Relaxed structures: MgMnSi

One point defect at a time was put into MgMnSi: Mg vacancy; Si vacancy; Mn vacancy. The perfect cell has 24 atoms. Its lattice was held, and the atoms relaxed.

MgMnSi (P4/nmm), spin-polarized, relaxed in r2SCAN (VASP) (doubtful):
{"group": "P4/nmm", "origin": 2, "cell": {"a": 3.845, "c": 6.423}, "sites": [["Mg", "2c", 0.25, 0.25, 0.3373], ["Mn", "2a", 0.25, 0.75, 0], ["Si", "2c", 0.25, 0.25, 0.7689]]}

A neutral Mg vacancy in MgMnSi (P4/nmm), 24-atom cell, spin-polarized, relaxed in PBEsol (our DFT code):
{"group": "I4mm", "cell": {"a": 7.571, "c": 12.655}, "sites": [["Mg", "2a", 0, 0, 0.666], ["Mg", "4b", 0, 0.5, 0.1688], ["Mg", "8c", 0.2478, 0.2478, 0.3303], ["Mn", "8d", 0, 0.2502, 0.9988], ["Mn", "8d", 0, 0.2534, 0.501], ["Si", "2a", 0, 0, 0.3987], ["Si", "2a", 0, 0, 0.8877], ["Si", "4b", 0, 0.5, 0.3866], ["Si", "8c", 0.2448, 0.2448, 0.1121]]}

A neutral Mg vacancy in MgMnSi (P4/nmm), 24-atom cell, spin-polarized, relaxed in r2SCAN (VASP) (doubtful):
{"group": "I4mm", "cell": {"a": 7.691, "c": 12.847}, "sites": [["Mg", "2a", 0, 0, 0.6671], ["Mg", "4b", 0, 0.5, 0.1691], ["Mg", "8c", 0.2471, 0.2471, 0.3297], ["Mn", "8d", 0, 0.252, 0.9998], ["Mn", "8d", 0, 0.2532, 0.5007], ["Si", "2a", 0, 0, 0.3958], ["Si", "2a", 0, 0, 0.8859], ["Si", "4b", 0, 0.5, 0.3819], ["Si", "8c", 0.2473, 0.2473, 0.115]]}

A neutral Si vacancy in MgMnSi (P4/nmm), 24-atom cell, spin-polarized, relaxed in PBEsol (our DFT code):
{"group": "I4mm", "cell": {"a": 7.571, "c": 12.655}, "sites": [["Mg", "2a", 0, 0, 0.1688], ["Mg", "2a", 0, 0, 0.6686], ["Mg", "4b", 0, 0.5, 0.1679], ["Mg", "8c", 0.2476, 0.2476, 0.3317], ["Mn", "8d", 0, 0.2443, 0.5001], ["Mn", "8d", 0, 0.2491, 0.9992], ["Si", "2a", 0, 0, 0.8865], ["Si", "4b", 0, 0.5, 0.3891], ["Si", "8c", 0.248, 0.248, 0.1125]]}

A neutral Si vacancy in MgMnSi (P4/nmm), 24-atom cell, spin-polarized, relaxed in r2SCAN (VASP) (doubtful):
{"group": "I4mm", "cell": {"a": 7.691, "c": 12.847}, "sites": [["Mg", "2a", 0, 0, 0.1684], ["Mg", "2a", 0, 0, 0.6678], ["Mg", "4b", 0, 0.5, 0.1696], ["Mg", "8c", 0.2466, 0.2466, 0.3305], ["Mn", "8d", 0, 0.247, 0.9972], ["Mn", "8d", 0, 0.2483, 0.5025], ["Si", "2a", 0, 0, 0.8792], ["Si", "4b", 0, 0.5, 0.3836], ["Si", "8c", 0.2468, 0.2468, 0.1174]]}

A neutral Mn vacancy in MgMnSi (P4/nmm), 24-atom cell, spin-polarized, relaxed in PBEsol (our DFT code):
{"group": "I-4m2", "cell": {"a": 7.571, "c": 12.655}, "sites": [["Mg", "8i", 0, 0.2402, 0.8391], ["Mg", "8i", 0, 0.2587, 0.3279], ["Mn", "2b", 0, 0, 0.5], ["Mn", "4f", 0, 0.5, 0.5083], ["Mn", "8g", 0.2363, 0.2363, 0.5], ["Si", "8i", 0, 0.2478, 0.094], ["Si", "8i", 0, 0.2496, 0.6206]]}

A neutral Mn vacancy in MgMnSi (P4/nmm), 24-atom cell, spin-polarized, relaxed in r2SCAN (VASP) (doubtful):
{"group": "I-4m2", "cell": {"a": 7.691, "c": 12.847}, "sites": [["Mg", "8i", 0, 0.2413, 0.8352], ["Mg", "8i", 0, 0.2549, 0.3292], ["Mn", "2b", 0, 0, 0.5], ["Mn", "4f", 0, 0.5, 0.5008], ["Mn", "8g", 0.2463, 0.2463, 0.5], ["Si", "8i", 0, 0.2474, 0.1096], ["Si", "8i", 0, 0.2521, 0.6184]]}
